Monoclinic Pb3Zr2HfO9 from first principles

This crystal was derived from Pb3Zr2TiO9 (Pm; itself made from PbZrO3 by substitution) by replacing Ti by Hf.

PBEsol: plane-wave DFT (VASP), gave the structure
HSE06: hybrid DFT (VASP), at the PBEsol geometry
MACE-MPA-0: machine-learned potential, relaxed for itself

Computing times, on virtual CPUs of a shared server
Method | k-points | One run
PBEsol (VASP) | 6×6×2 | 3.6 min on 4 CPUs
HSE06 (VASP) | 3×3×1 | 5.2 min on 8 CPUs
MACE-MPA-0 | n/a | under 1 s on 1 CPU
One run is the wall time to compute the 15-atom cell from scratch, at fixed geometry with those k-points, plus any analysis of its bands, orbitals and charges, which differs between methods.

Spin-orbit coupling is left out of the properties listed below, though the crystal holds Pb.

The crystal is monoclinic (Pm). Its primitive cell in POSCAR format:
Pb3Zr2HfO9
1.0
4.1741 0 -0.0048
0 4.1105 0
-0.2448 0 12.5324
O Hf Zr Pb
9 1 2 3
Direct
0.0279 0.5 0.8138
0.5584 0.5 0.9923
0.557 0 0.8148
0.0285 0.5 0.4785
0.5609 0.5 0.6571
0.5586 0 0.4804
0.029 0.5 0.1474
0.5601 0.5 0.322
0.5523 0 0.1486
0.5112 0.5 0.1631
0.5085 0.5 0.8314
0.5089 0.5 0.4964
0.9503 0 0.6821
0.9527 0 0.3475
0.9568 0 0.0176

Property | PBEsol | HSE06 | MACE-MPA-0
Band gap (eV) | 2.58 | 3.68 | n/a
Formation energy (eV/atom) | −2.598 | n/a | −2.635
Volume per atom (Å³) | 14.33 | n/a | 15.04
Harmonic-mean hole mass (m_e) | 0.57 | n/a | n/a

In PBEsol the gap is indirect; the valence edge is mainly O p and Pb s; the conduction edge is mainly Pb p. TASK in the program GPAW has no result, as it didn't converge within the allowed steps.

At 0 K, MACE-MPA-0 finds it unstable, with imaginary vibration at the zone centre (down to 65i cm⁻¹).